Relaxed structures: BaMn2As2

In BaMn2As2, every Mn atom was replaced by Ni, Ru or Ag. Each began in the structure of BaMn2As2, and the atoms and the lattice relaxed within its symmetry.

BaAg2As2 (I4/mmm), relaxed in PBEsol (VASP):
{"group": "I4/mmm", "cell": {"a": 4.484, "c": 11.218}, "sites": [["Ag", "4d", 0, 0.5, 0.25], ["As", "4e", 0, 0, 0.383], ["Ba", "2a", 0, 0, 0]]}

BaAg2As2 (I4/mmm), held on the lattice of BaMn2As2, relaxed in PBEsol (VASP):
{"group": "I4/mmm", "cell": {"a": 4.013, "c": 13.013}, "sites": [["Ag", "4d", 0, 0.5, 0.25], ["As", "4e", 0, 0, 0.3805], ["Ba", "2a", 0, 0, 0]]}
